Relaxed structures: Sc5NiAg4

The outermost plane of Ag on both faces of a (110) film of Sc5NiAg4 was replaced by Cu, Cd or Au. The film has 40 atoms in its cell. They relaxed, at the in-plane lattice that an earlier step gave it.

A (110) film of Sc5NiAg4, about 9 Å thick (on the ordered crystal's own axes), relaxed in PBEsol:
40
Lattice="17.2607 0 0 0 4.6319 0 0 0 19.9467" pbc="T T F"
Sc 0 2.316 6.306
Sc 3.519 2.316 6.389
Sc 13.741 2.316 6.389
Ag 1.735 0 6.604
Ag 15.526 0 6.604
Sc 7.105 2.316 6.591
Sc 10.156 2.316 6.591
Ag 5.283 0 6.725
Ag 11.978 0 6.725
Ni 8.63 0 6.942
Ag 1.717 2.316 8.598
Ni 8.63 2.316 8.636
Ag 15.544 2.316 8.598
Ag 5.192 2.316 8.736
Ag 12.069 2.316 8.736
Sc 0 0 8.826
Sc 3.444 0 8.828
Sc 13.817 0 8.828
Sc 7.108 0 8.895
Sc 10.153 0 8.895
Sc 0 2.316 11.12
Sc 3.444 2.316 11.119
Sc 7.108 2.316 11.051
Sc 10.153 2.316 11.051
Sc 13.817 2.316 11.119
Ag 5.192 0 11.211
Ag 12.069 0 11.211
Ag 1.717 0 11.349
Ni 8.63 0 11.31
Ag 15.544 0 11.349
Ni 8.63 2.316 13.005
Ag 5.283 2.316 13.221
Ag 11.978 2.316 13.221
Ag 1.735 2.316 13.342
Ag 15.526 2.316 13.342
Sc 7.105 0 13.355
Sc 10.156 0 13.355
Sc 0 0 13.641
Sc 3.519 0 13.558
Sc 13.741 0 13.558

A (110) film of Sc5NiAg4, about 9 Å thick (on the ordered crystal's own axes), with Cu for the outermost Ag, relaxed in PBEsol:
40
Lattice="17.2607 0 0 0 4.6319 0 0 0 20.3356" pbc="T T F"
Sc 0 2.316 6.616
Sc 3.506 2.316 6.673
Sc 13.755 2.316 6.673
Sc 7.063 2.316 6.811
Sc 10.198 2.316 6.811
Cu 1.732 0 6.982
Cu 15.528 0 6.982
Cu 5.268 0 7.086
Ni 8.63 0 7.134
Cu 11.993 0 7.086
Ag 1.724 2.316 8.842
Ni 8.63 2.316 8.828
Ag 15.536 2.316 8.842
Ag 5.208 2.316 8.931
Ag 12.053 2.316 8.931
Sc 0 0 8.976
Sc 3.461 0 8.982
Sc 13.8 0 8.982
Sc 7.097 0 9.07
Sc 10.164 0 9.07
Sc 7.097 2.316 11.266
Sc 10.164 2.316 11.266
Ag 5.208 0 11.405
Ag 12.053 0 11.405
Sc 0 2.316 11.36
Sc 3.461 2.316 11.353
Sc 13.8 2.316 11.353
Ag 1.724 0 11.494
Ni 8.63 0 11.508
Ag 15.536 0 11.494
Cu 5.268 2.316 13.25
Ni 8.63 2.316 13.202
Cu 11.993 2.316 13.25
Cu 1.732 2.316 13.354
Cu 15.528 2.316 13.354
Sc 7.063 0 13.524
Sc 10.198 0 13.524
Sc 0 0 13.719
Sc 3.506 0 13.663
Sc 13.755 0 13.663

A (110) film of Sc5NiAg4, about 9 Å thick (on the ordered crystal's own axes), with Cd for the outermost Ag, relaxed in PBEsol:
40
Lattice="17.2607 0 0 0 4.6319 0 0 0 20.3356" pbc="T T F"
Sc 0 2.316 6.386
Sc 3.55 2.316 6.503
Sc 13.711 2.316 6.503
Cd 1.744 0 6.613
Cd 15.517 0 6.613
Cd 5.313 0 6.717
Cd 11.947 0 6.717
Sc 7.142 2.316 6.789
Sc 10.119 2.316 6.789
Ni 8.63 0 7.146
Ag 1.705 2.316 8.681
Ag 15.556 2.316 8.681
Ag 5.174 2.316 8.903
Ni 8.63 2.316 8.894
Ag 12.086 2.316 8.903
Sc 0 0 9.071
Sc 3.42 0 9.052
Sc 7.096 0 9.105
Sc 10.164 0 9.105
Sc 13.841 0 9.052
Sc 7.096 2.316 11.231
Sc 10.164 2.316 11.231
Sc 0 2.316 11.264
Sc 3.42 2.316 11.284
Sc 13.841 2.316 11.284
Ag 5.174 0 11.433
Ni 8.63 0 11.441
Ag 12.086 0 11.433
Ag 1.705 0 11.655
Ag 15.556 0 11.655
Ni 8.63 2.316 13.189
Sc 7.142 0 13.547
Sc 10.119 0 13.547
Cd 5.313 2.316 13.619
Cd 11.947 2.316 13.619
Cd 1.744 2.316 13.722
Cd 15.517 2.316 13.722
Sc 3.55 0 13.832
Sc 13.711 0 13.832
Sc 0 0 13.95

A (110) film of Sc5NiAg4, about 9 Å thick (on the ordered crystal's own axes), with Au for the outermost Ag, relaxed in PBEsol:
40
Lattice="17.2607 0 0 0 4.6319 0 0 0 20.3356" pbc="T T F"
Sc 0 2.316 6.534
Sc 3.518 2.316 6.593
Sc 13.742 2.316 6.593
Sc 7.054 2.316 6.753
Sc 10.207 2.316 6.753
Au 1.743 0 6.865
Au 15.518 0 6.865
Au 5.294 0 6.959
Au 11.966 0 6.959
Ni 8.63 0 7.122
Ni 8.63 2.316 8.748
Ag 1.729 2.316 8.902
Ag 15.531 2.316 8.902
Sc 0 0 8.981
Sc 3.474 0 8.984
Sc 13.787 0 8.984
Ag 5.22 2.316 8.994
Ag 12.041 2.316 8.994
Sc 7.116 0 9.064
Sc 10.145 0 9.064
Ag 5.22 0 11.342
Ag 12.041 0 11.342
Sc 7.116 2.316 11.271
Sc 10.145 2.316 11.271
Ag 1.729 0 11.434
Ag 15.531 0 11.434
Sc 0 2.316 11.354
Sc 3.474 2.316 11.351
Sc 13.787 2.316 11.351
Ni 8.63 0 11.587
Ni 8.63 2.316 13.214
Au 5.294 2.316 13.376
Au 11.966 2.316 13.376
Au 1.743 2.316 13.471
Au 15.518 2.316 13.471
Sc 7.054 0 13.583
Sc 10.207 0 13.583
Sc 3.518 0 13.743
Sc 13.742 0 13.743
Sc 0 0 13.802
